PdTiMoS6 (Cm)

The starting structure is that of PdNb2S6 (C2/m), with Nb replaced by equal parts of Ti and Mo in one ordered arrangement.

Method
The geometry is from PBE+D3(BJ) (GPAW, 550 eV cutoff) under symmetry constraints.

Computing times, on virtual CPUs of a shared server
Method | k-points | One run
PBE+D3(BJ) (GPAW) | 10×10×10 | 23 min on 8 CPUs
One run is the wall time to compute the 9-atom cell from scratch, at fixed geometry with those k-points, plus any analysis of its bands, orbitals and charges, which differs between methods.

The density of states is a broadened average over interpolated bands, and can be 20% or more from the value at the Fermi level itself. The formation energy's elemental references include the S8 molecule.

Structure
{"space_group": "Cm (No. 8)", "abc_angstrom": [11.36, 3.147, 9.618], "angles": [90, 113.67, 90], "sites": [["S", "2a", 0.0058, 0, 0.2483], ["S", "2a", 0.993, 0, 0.7557], ["S", "2a", 0.3377, 0, 0.4512], ["S", "2a", 0.6567, 0, 0.5382], ["S", "2a", 0.7798, 0, 0.878], ["S", "2a", 0.2272, 0, 0.1279], ["Ti", "2a", 0.3175, 0, 0.7086], ["Mo", "2a", 0.6789, 0, 0.2884], ["Pd", "2a", 0.0033, 0, 0.0037]]}

Properties
Property | PBE+D3(BJ)
Formation energy (eV/atom) | −0.813
Volume per atom (Å³) | 17.50
Density of states at E_F (states/eV per atom) | 0.21

It has no band gap in PBE+D3(BJ), and the states at the Fermi level are mainly S p and Mo d.